Relaxed structures: CdMnTe2

In CdMnTe2, every Te atom was replaced by S or Se. Each began in the structure of CdMnTe2, and the atoms and the lattice relaxed within its symmetry.

CdMnS2 (R3m), spin-polarized, not the ground state, relaxed in PBE (VASP):
{"group": "R3m", "cell": {"a": 4.092, "c": 19.908}, "sites": [["Cd", "3a", 0, 0, 0.9987], ["Mn", "3a", 0, 0, 0.5009], ["S", "3a", 0, 0, 0.3803], ["S", "3a", 0, 0, 0.87]]}
